Relaxed structures: BaMgPt2Zn

In BaMgPt2Zn, one Pt atom in 10 was replaced by Ir or Au. All runs used one cell of 25 atoms, in which the atoms and the lattice relaxed.

BaMgPt2Zn (I-4m2), relaxed in PBEsol:
{"group": "I-4m2", "cell": {"a": 4.263, "c": 11.597}, "sites": [["Ba", "2a", 0, 0, 0], ["Mg", "2d", 0, 0.5, 0.75], ["Pt", "4e", 0, 0, 0.3838], ["Zn", "2c", 0, 0.5, 0.25]]}

BaMgPt2Zn (I-4m2), relaxed in HSE06:
{"group": "I-4m2", "cell": {"a": 4.325, "c": 11.696}, "sites": [["Ba", "2a", 0, 0, 0], ["Mg", "2d", 0, 0.5, 0.75], ["Pt", "4e", 0, 0, 0.3823], ["Zn", "2c", 0, 0.5, 0.25]]}

BaMgPt2Zn (I-4m2), relaxed in HSE03:
{"group": "I-4m2", "cell": {"a": 4.327, "c": 11.704}, "sites": [["Ba", "2a", 0, 0, 0], ["Mg", "2d", 0, 0.5, 0.75], ["Pt", "4e", 0, 0, 0.3823], ["Zn", "2c", 0, 0.5, 0.25]]}

Ir substituting for Pt in BaMgPt2Zn (I-4m2), 1 in 10, relaxed in r2SCAN:
25
Lattice="-2.1592 6.4599 5.7946 -6.4776 -2.1532 5.7946 6.4776 2.1532 5.7946" pbc="T T T"
Mg -2.153 -0.002 2.882
Zn -0.005 2.155 2.886
Ba -2.159 2.153 5.792
Ba 2.158 2.156 5.786
Pt 0.004 0.003 7.15
Pt -4.322 4.303 7.15
Pt 4.318 4.307 7.117
Pt -4.324 0.003 7.159
Pt 0.006 4.304 7.159
Zn -2.158 0.062 8.743
Mg -4.291 2.156 8.718
Mg -0.027 2.151 8.718
Zn -2.16 4.245 8.743
Zn 2.165 4.305 8.681
Mg 0 6.46 8.683
Pt -6.489 2.153 10.215
Pt 2.17 2.154 10.215
Pt -2.161 6.459 10.212
Pt 2.161 6.461 10.212
Ir -2.159 2.153 10.286
Ba 0.004 0.003 11.583
Ba -4.322 4.304 11.583
Ba 0.001 4.304 11.58
Mg -2.166 4.308 14.471
Zn 0 6.46 14.474

Ir substituting for Pt in BaMgPt2Zn (I-4m2), 1 in 10, relaxed in PBEsol:
25
Lattice="-2.1374 6.3972 5.7616 -6.4121 -2.1323 5.7616 6.4121 2.1323 5.7616" pbc="T T T"
Mg -2.131 -0.004 2.868
Zn -0.003 2.135 2.87
Pt -0.001 -0.001 4.411
Ba -2.137 2.132 5.759
Ba 2.139 2.136 5.75
Pt -4.277 0.003 7.101
Pt 0.002 0.005 7.093
Pt -4.277 4.26 7.093
Pt 0.002 4.262 7.101
Pt 4.275 4.265 7.072
Zn 2.14 4.262 8.632
Mg 0 6.397 8.633
Zn -2.136 0.055 8.688
Mg -4.253 2.134 8.666
Mg -0.022 2.131 8.666
Zn -2.139 4.21 8.688
Pt -6.423 2.133 10.176
Ir -2.137 2.132 10.24
Pt 2.148 2.132 10.176
Pt 2.138 6.398 10.173
Ba 0.002 0.006 11.515
Ba -4.276 4.259 11.515
Ba -0.001 4.261 11.512
Mg -2.144 4.269 14.391
Zn 0 6.397 14.391

Ir substituting for Pt in BaMgPt2Zn (I-4m2), 1 in 10, relaxed in HSE06:
25
Lattice="-2.1666 6.4816 5.8135 -6.4999 -2.1605 5.8135 6.4999 2.1605 5.8135" pbc="T T T"
Mg -2.159 -0.004 2.891
Zn -0.003 2.164 2.895
Pt -0.001 -0.001 4.432
Ba -2.167 2.161 5.81
Ba 2.169 2.166 5.803
Pt 4.333 4.321 7.141
Pt -4.339 0.002 7.18
Pt 0.005 0.003 7.17
Pt -4.338 4.318 7.17
Pt 0.006 4.319 7.18
Mg -4.3 2.163 8.75
Mg -0.033 2.158 8.75
Zn 2.17 4.317 8.709
Mg 0 6.482 8.71
Zn -2.165 0.066 8.775
Zn -2.168 4.256 8.775
Pt -6.511 2.161 10.249
Pt 2.178 2.16 10.249
Pt 2.168 6.482 10.246
Ir -2.167 2.161 10.321
Ba 0 0.007 11.619
Ba -4.334 4.314 11.619
Ba -0.002 4.315 11.617
Mg -2.174 4.325 14.518
Zn 0 6.482 14.52

Ir substituting for Pt in BaMgPt2Zn (I-4m2), 1 in 10, relaxed in HSE03:
25
Lattice="-2.1676 6.4852 5.817 -6.5028 -2.1617 5.817 6.5028 2.1617 5.817" pbc="T T T"
Mg -2.16 -0.003 2.893
Zn -0.003 2.165 2.897
Pt -0.001 0 4.436
Ba -2.168 2.162 5.814
Ba 2.17 2.167 5.807
Pt 4.335 4.323 7.145
Pt -4.34 0.003 7.184
Pt 0.004 0.003 7.175
Pt -4.339 4.32 7.175
Pt 0.005 4.321 7.184
Zn 2.171 4.32 8.714
Mg 0 6.485 8.715
Zn -2.166 0.065 8.779
Mg -4.303 2.164 8.755
Mg -0.033 2.16 8.755
Zn -2.169 4.258 8.779
Pt -6.514 2.162 10.256
Ir -2.168 2.162 10.327
Pt 2.179 2.162 10.256
Pt 2.169 6.486 10.253
Ba 0.001 0.007 11.626
Ba -4.336 4.317 11.626
Ba -0.002 4.318 11.624
Mg -2.175 4.327 14.527
Zn 0 6.485 14.529

Au substituting for Pt in BaMgPt2Zn (I-4m2), 1 in 10, relaxed in r2SCAN:
25
Lattice="-2.1614 6.4902 5.8433 -6.4818 -2.1626 5.8433 6.4818 2.1626 5.8433" pbc="T T T"
Mg -2.173 -0.003 2.934
Zn 0 2.159 2.931
Pt -0.001 0.002 4.472
Ba 2.153 2.148 5.846
Ba -2.161 2.164 5.851
Ba -2.15 6.481 5.852
Pt -4.319 -0.003 7.228
Pt -4.322 4.331 7.223
Pt -0.002 4.33 7.228
Pt 4.321 4.326 7.269
Zn -2.159 -0.084 8.712
Mg -4.39 2.165 8.729
Mg 0.068 2.162 8.729
Zn -2.163 4.412 8.712
Zn 2.16 4.331 8.774
Mg -0.001 6.49 8.776
Pt -6.479 2.165 10.325
Au -2.161 2.164 10.28
Pt 2.157 2.162 10.325
Pt 2.161 6.487 10.315
Ba -4.334 4.336 11.695
Ba 0.007 4.341 11.69
Pt -2.162 6.487 13.067
Mg -2.149 4.33 14.621
Zn -0.001 6.49 14.62

Au substituting for Pt in BaMgPt2Zn (I-4m2), 1 in 10, relaxed in PBEsol:
25
Lattice="-2.1376 6.4194 5.8138 -6.4109 -2.1392 5.8138 6.4109 2.1392 5.8138" pbc="T T T"
Mg -2.149 -0.001 2.918
Zn 0 2.135 2.916
Pt -0.003 0.001 4.467
Ba -2.137 2.14 5.819
Ba 2.126 2.124 5.821
Ba -2.125 6.407 5.825
Pt -4.274 -0.005 7.171
Pt -4.276 4.285 7.167
Pt 0 4.285 7.171
Pt 4.274 4.279 7.203
Zn -2.135 -0.074 8.672
Mg -4.33 2.141 8.686
Mg 0.056 2.139 8.686
Zn 2.136 4.284 8.73
Zn -2.139 4.354 8.672
Mg -0.001 6.419 8.733
Pt -6.405 2.139 10.288
Au -2.137 2.14 10.251
Pt 2.131 2.14 10.288
Pt 2.139 6.418 10.281
Ba -4.287 4.293 11.639
Ba 0.01 4.295 11.635
Pt -2.136 6.414 12.981
Mg -2.125 4.281 14.546
Zn -0.001 6.419 14.547

Au substituting for Pt in BaMgPt2Zn (I-4m2), 1 in 10, relaxed in HSE06:
25
Lattice="-2.1723 6.521 5.8599 -6.5143 -2.1728 5.8599 6.5143 2.1728 5.8599" pbc="T T T"
Mg -2.185 -0.002 2.942
Zn -0.001 2.167 2.938
Pt -0.002 0 4.486
Ba -2.172 2.174 5.866
Ba 2.159 2.154 5.863
Ba -2.155 6.507 5.869
Pt -4.342 -0.003 7.246
Pt -4.344 4.351 7.241
Pt -0.001 4.351 7.246
Pt 4.343 4.347 7.288
Zn -2.17 -0.084 8.735
Mg -4.414 2.175 8.75
Mg 0.07 2.172 8.75
Zn -2.174 4.432 8.735
Zn 2.172 4.354 8.798
Mg -0.001 6.521 8.802
Au -2.172 2.174 10.329
Pt 2.173 6.521 10.346
Pt -6.51 2.174 10.354
Pt 2.166 2.174 10.354
Ba -4.361 4.361 11.729
Ba 0.012 4.366 11.723
Pt -2.172 6.517 13.101
Mg -2.159 4.35 14.662
Zn -0.001 6.521 14.662

Au substituting for Pt in BaMgPt2Zn (I-4m2), 1 in 10, relaxed in HSE03:
25
Lattice="-2.173 6.5232 5.8646 -6.5166 -2.1736 5.8646 6.5166 2.1736 5.8646" pbc="T T T"
Mg -2.186 -0.002 2.944
Zn -0.001 2.168 2.941
Pt -0.002 -0.001 4.49
Ba -2.173 2.175 5.871
Ba 2.16 2.155 5.868
Ba -2.156 6.51 5.874
Pt -4.346 4.353 7.247
Pt -4.344 -0.003 7.252
Pt 4.344 4.348 7.293
Pt -0.001 4.352 7.252
Zn -2.171 -0.084 8.742
Zn -2.174 4.433 8.742
Mg -4.415 2.176 8.757
Mg 0.07 2.173 8.757
Zn 2.172 4.355 8.806
Mg -0.001 6.523 8.809
Au -2.173 2.175 10.336
Pt -6.512 2.175 10.363
Pt 2.167 2.174 10.363
Pt 2.174 6.523 10.355
Ba -4.362 4.363 11.739
Ba 0.011 4.368 11.733
Pt -2.172 6.519 13.111
Mg -2.159 4.352 14.674
Zn -0.001 6.523 14.674
